Trigonal NbSi7C3Ge5 from first principles

NbSi7C3Ge5 was derived from SnSi7C3Ge5 (R3m; itself made from SiGe by substitution) by replacing Sn by Nb.

Method
Structure relaxed by r2SCAN in our DFT code. Also run on that structure: the hybrid HSE06 (our DFT code). Relaxed separately: PBEsol (our DFT code).

Computing times, on virtual CPUs of a shared AMD EPYC server
Method | k-points | One run
r2SCAN (our DFT code) | 9×9×9 | 2.6 min on 2 CPUs
r2SCAN (VASP) | 9×9×9 | not given
PBEsol (our DFT code) | 9×9×9 | 3.2 min on 1 CPU
r2SCAN+SOC (our DFT code) | 9×9×9 | 3.3 min on 6 CPUs
HSE06 (our DFT code) | 9×9×9 | 1.9 min on 16 CPUs
One run is the wall time to compute the 16-atom cell from scratch, at fixed geometry with those k-points, plus any analysis of its bands, orbitals and charges, which differs between methods.

The formation energy's elemental references include diamond-cubic C. HSE06 tends to make a metal's bands too wide and its moments too large, so a GGA is often nearer to measurement. The density of states is a broadened average over interpolated bands, and can be 20% or more from the value at the Fermi level itself.

Structure
data_NbSi7C3Ge5
_symmetry_space_group_name_H-M 'R3m'
_symmetry_Int_Tables_number 160
_cell_length_a 3.62
_cell_length_b 3.62
_cell_length_c 73.168
_cell_angle_alpha 90
_cell_angle_beta 90
_cell_angle_gamma 120
loop_
_atom_site_label
_atom_site_fract_x
_atom_site_fract_y
_atom_site_fract_z
C1 0 0 0.6524
C2 0 0 0.9061
C3 0 0 0.7818
Si1 0 0 0.6266
Si2 0 0 0.2471
Si3 0 0 0.8801
Si4 0 0 0.5013
Si5 0 0 0.1227
Si6 0 0 0.7557
Si7 0 0 0.3765
Ge1 0 0 0.2795
Ge2 0 0 0.5336
Ge3 0 0 0.1551
Ge4 0 0 0.4089
Ge5 0 0 0.029
Nb1 0 0 0.9935

Properties
Formation energy (eV/atom): r2SCAN gives 0.311, PBEsol gives 0.327
Volume per atom (Å³): r2SCAN gives 17.30, PBEsol gives 17.04
Density of states within 0.4 eV of E_F (states/eV per atom): r2SCAN gives 0.20, HSE06 gives 0.14, PBEsol gives 0.28

It has no band gap in r2SCAN, and the states at the Fermi level are mainly Nb d and Ge p. It has none in HSE06 either. The tight-binding model GFN1-xTB disagrees on the density of states within 0.4 eV of E_F, giving 0.46 states/eV per atom.

Stability
At 0 K, the machine-learned potential PET-MAD-S 1.6 finds no imaginary vibration at the zone centre. In r2SCAN it is unstable against its elements.